Relaxed structures: Y6RuO12

In Y6RuO12, every Ru atom was replaced by Fe or Os. Each began in the structure of Y6RuO12, and the atoms and the lattice relaxed within its symmetry.

Y6RuO12 (R-3), spin-polarized, relaxed in PBEsol (VASP):
{"group": "R-3", "cell": {"a": 9.672, "c": 9.263}, "sites": [["O", "18f", 0.0335, 0.8095, 0.4011], ["O", "18f", 0.0409, 0.8549, 0.8886], ["Ru", "3a", 0, 0, 0], ["Y", "18f", 0.0437, 0.7875, 0.6443]]}

Y6RuO12 (R-3), spin-polarized, relaxed in optPBE-vdW (VASP):
{"group": "R-3", "cell": {"a": 9.807, "c": 9.388}, "sites": [["O", "18f", 0.0324, 0.809, 0.4005], ["O", "18f", 0.04, 0.8544, 0.8883], ["Ru", "3a", 0, 0, 0], ["Y", "18f", 0.043, 0.7877, 0.6446]]}

Y6FeO12 (R-3), spin-polarized, relaxed in PBEsol (VASP):
{"group": "R-3", "cell": {"a": 9.586, "c": 9.197}, "sites": [["Fe", "3a", 0, 0, 0], ["O", "18f", 0.0383, 0.8123, 0.4035], ["O", "18f", 0.0452, 0.8591, 0.8922], ["Y", "18f", 0.052, 0.7897, 0.6502]]}

Y6OsO12 (R-3), spin-polarized, relaxed in PBEsol (VASP):
{"group": "R-3", "cell": {"a": 9.701, "c": 9.267}, "sites": [["O", "18f", 0.0328, 0.8092, 0.4008], ["O", "18f", 0.0399, 0.8535, 0.8885], ["Os", "3a", 0, 0, 0], ["Y", "18f", 0.0425, 0.7875, 0.6439]]}

Y6OsO12 (R-3), spin-polarized, relaxed in optPBE-vdW (VASP):
{"group": "R-3", "cell": {"a": 9.834, "c": 9.386}, "sites": [["O", "18f", 0.0318, 0.8087, 0.4001], ["O", "18f", 0.0389, 0.8533, 0.8883], ["Os", "3a", 0, 0, 0], ["Y", "18f", 0.0418, 0.7877, 0.6442]]}
